HfTiPd4 (P42/mmc)

This crystal was derived from TiPd2 (I4/mmm) by replacing 50% of the Ti by Hf in an ordered pattern, then rearranging the Hf and Ti atoms into a pattern of space group P42/mmc.

How was it computed?
We optimised the atoms and lattice with plane-wave PBEsol in Quantum ESPRESSO, keeping the symmetry. For comparison we relaxed it with the machine-learned potential PET-OMat-S.

Computing times, on virtual CPUs of a shared AMD EPYC server
Method | k-points | One run
PBEsol (Quantum ESPRESSO) | 5×5×4 | 6.2 min on 16 CPUs
OFR2 (VASP) | 5×5×4 | not given
r2SCAN (VASP) | 5×5×4 | not given
PET-OMat-S | n/a | under 1 s on 1 CPU
One run is the wall time to compute the 24-atom cell from scratch, at fixed geometry with those k-points, plus any analysis of its bands, orbitals and charges, which differs between methods.

The density of states is a broadened average over interpolated bands, and can be 20% or more from the value at the Fermi level itself. The k-mesh alone can make changes of about 3% in the density of states, so its trend here is hardly resolved.

Where are the atoms?
The crystal is tetragonal (P42/mmc). Its primitive cell in POSCAR format:
HfTiPd4
1.0
0.0045 -6.6088 0
-6.6088 -0.0045 0
0 0 -8.6204
Hf Ti Pd
4 4 16
Direct
0 0.0003 0
0.2497 0.25 0.5
0 0.4997 0
0.7503 0.25 0.5
0.5 0.5004 0
0.7496 0.75 0.5
0.2504 0.75 0.5
0.5 0.9996 0
0.7404 0.75 0.1579
0 0.9896 0.661
0.2604 0.25 0.161
0.5 0.5096 0.6579
0.2596 0.75 0.1579
0.5 0.9904 0.6579
0.7396 0.25 0.161
0 0.5104 0.661
0 0.5104 0.339
0.2596 0.75 0.8421
0.5 0.9904 0.3421
0.7396 0.25 0.839
0 0.9896 0.339
0.2604 0.25 0.839
0.5 0.5096 0.3421
0.7404 0.75 0.8421

What does the calculation predict?
Method | Formation energy (eV/atom) | Volume per atom (Å³) | Bulk modulus (GPa) | Density of states within 0.4 eV of E_F (states/eV per atom)
PBEsol | −0.731 | 15.69 | n/a | 0.60
PET-OMat-S | −0.730 | 16.36 | 158 | n/a

It has no band gap in PBEsol, and the states at the Fermi level are mainly Ti d, Pd p and Pd d.

What is known of its stability?
At 0 K, PET-OMat-S finds no imaginary vibration at the zone centre.